Monoclinic Ge4SSe2Te from first principles

Ge4SSe2Te was modelled from Pb4SSe2Te (C2/m; itself made from Pb2SeTe by substitution) by replacing Pb by Ge.

The geometry is from PBEsol (GPAW, 550 eV cutoff) under symmetry constraints. Values from the machine-learned potential PET-OMAD-S follow a separate relaxation.

Computing times, on virtual CPUs of a shared server
Method | k-points | One run
PBEsol (GPAW) | 10×10×6 | 5 min on 6 CPUs
PET-OMAD-S | n/a | under 1 s on 1 CPU
One run is the wall time to compute the 8-atom cell from scratch, at fixed geometry with those k-points, plus any analysis of its bands, orbitals and charges, which differs between methods.

A machine-learned potential finds that this structure, once disturbed, distorts and gains at least 40 meV per atom. The formation energy's elemental references include the S8 molecule.

The crystal is monoclinic (C2/m). Its primitive cell in JSON:
{"lattice_angstrom": [[-1.978, 6.57, -0.0154], [1.978, 6.57, -0.0154], [0.0, -1.1542, -6.7129]], "species": ["S", "Se", "Se", "Te", "Ge", "Ge", "Ge", "Ge"], "fractional": [[0.0, 0.0, 0.5], [0.7599, 0.7599, 0.7513], [0.2401, 0.2401, 0.2487], [0.5, 0.5, 0.0], [0.6213, 0.6213, 0.3914], [0.3787, 0.3787, 0.6086], [0.1313, 0.1313, 0.861], [0.8687, 0.8687, 0.139]]}

At 0 K, PET-OMAD-S finds it unstable, with imaginary vibration at the zone centre (down to 95i cm⁻¹).

Property | PBEsol | PET-OMAD-S
Formation energy (eV/atom) | −0.198 | −0.190
Volume per atom (Å³) | 21.82 | 21.90
Bulk modulus (GPa) | n/a | 62

It has no band gap in PBEsol.